Relaxed structures: CaBe2P2

In CaBe2P2, a fraction x of the P atoms was replaced by As. Every composition used one cell of 10 atoms with 4 of these sites, and the atoms and the lattice relaxed.

CaBe2P2 (C2/m), relaxed in PBE (our DFT code):
{"group": "C2/m", "cell": {"a": 6.478, "b": 3.741, "c": 6.61, "beta": 90.01}, "sites": [["Be", "4i", 0.1667, 0.5, 0.623], ["Ca", "2a", 0, 0, 0], ["P", "4i", 0.1667, 0.5, 0.2847]]}

CaBe2P2 (C2/m), relaxed in PBE+D3 (VASP):
{"group": "C2/m", "cell": {"a": 6.419, "b": 3.707, "c": 6.54, "beta": 90.01}, "sites": [["Be", "4i", 0.1667, 0.5, 0.6228], ["Ca", "2a", 0, 0, 0], ["P", "4i", 0.1667, 0.5, 0.2836]]}

CaBe2AsP (C2/m), relaxed in PBE+D3 (VASP):
{"group": "C2/m", "cell": {"a": 14.781, "b": 3.775, "c": 6.545, "beta": 116.09}, "sites": [["As", "4i", 0.1097, 0.5, 0.9432], ["Be", "4i", 0.0594, 0, 0.7197], ["Be", "4i", 0.0639, 0.5, 0.2395], ["Ca", "4i", 0.2493, 0.5, 0.7445], ["P", "4i", 0.1085, 0, 0.4439]]}

CaBe2As2 (C2/m), relaxed in PBE (our DFT code):
{"group": "C2/m", "cell": {"a": 6.723, "b": 3.883, "c": 6.811, "beta": 90.01}, "sites": [["As", "4i", 0.1667, 0.5, 0.2813], ["Be", "4i", 0.1666, 0.5, 0.6242], ["Ca", "2a", 0, 0, 0]]}

CaBe2As2 (C2/m), relaxed in PBE+D3 (VASP):
{"group": "C2/m", "cell": {"a": 6.667, "b": 3.85, "c": 6.736, "beta": 90.01}, "sites": [["As", "4i", 0.1667, 0.5, 0.2797], ["Be", "4i", 0.1666, 0.5, 0.6239], ["Ca", "2a", 0, 0, 0]]}
